Relaxed structures: MgInAlO4

One point defect at a time was put into MgInAlO4: Mg vacancy; Al vacancy; Mg-on-Al antisite. The perfect cell has 28 atoms. Its lattice was held, and the atoms relaxed.

A neutral Mg vacancy in MgInAlO4 (R3m), 28-atom cell, spin-polarized, relaxed in PBEsol (VASP):
{"group": "R3m", "cell": {"a": 6.57, "c": 25.172}, "sites": [["Al", "3a", 0, 0, 0.7872], ["Al", "9b", 0.0003, 0.5002, 0.788], ["In", "3a", 0, 0, 0.0037], ["In", "9b", 0.0012, 0.5006, 0.0033], ["Mg", "9b", 0.1698, 0.3397, 0.5505], ["O", "3a", 0, 0, 0.1235], ["O", "3a", 0, 0, 0.298], ["O", "3a", 0, 0, 0.7132], ["O", "3a", 0, 0, 0.8612], ["O", "9b", 0.0053, 0.5026, 0.7149], ["O", "9b", 0.1672, 0.3343, 0.6283], ["O", "9b", 0.168, 0.336, 0.4543], ["O", "9b", 0.1777, 0.3554, 0.1934]]}

A neutral Al vacancy in MgInAlO4 (R3m), 28-atom cell, spin-polarized, relaxed in PBEsol (VASP):
{"group": "R3m", "cell": {"a": 6.57, "c": 25.172}, "sites": [["Al", "9b", 0.0012, 0.5006, 0.7869], ["In", "3a", 0, 0, 0.0006], ["In", "9b", 0.0001, 0.5001, 0.004], ["Mg", "3a", 0, 0, 0.2153], ["Mg", "9b", 0.0033, 0.5017, 0.2132], ["O", "3a", 0, 0, 0.1228], ["O", "3a", 0, 0, 0.2944], ["O", "3a", 0, 0, 0.7109], ["O", "3a", 0, 0, 0.8776], ["O", "9b", 0.0023, 0.5012, 0.8623], ["O", "9b", 0.0033, 0.5016, 0.2933], ["O", "9b", 0.0042, 0.5021, 0.713], ["O", "9b", 0.0289, 0.5145, 0.1241]]}

A neutral Mg-on-Al antisite in MgInAlO4 (R3m), 28-atom cell, spin-polarized, relaxed in PBEsol (VASP):
{"group": "R3m", "cell": {"a": 6.57, "c": 25.172}, "sites": [["Al", "9b", 0.1678, 0.3357, 0.1214], ["In", "3a", 0, 0, 0.0024], ["In", "9b", 0.1667, 0.3335, 0.3364], ["Mg", "3a", 0, 0, 0.2155], ["Mg", "3a", 0, 0, 0.7874], ["Mg", "9b", 0.0009, 0.5005, 0.2153], ["O", "3a", 0, 0, 0.1231], ["O", "3a", 0, 0, 0.2943], ["O", "3a", 0, 0, 0.7097], ["O", "3a", 0, 0, 0.8675], ["O", "9b", 0.0016, 0.5008, 0.8628], ["O", "9b", 0.002, 0.501, 0.7138], ["O", "9b", 0.0191, 0.5096, 0.1232], ["O", "9b", 0.1672, 0.3344, 0.6271]]}
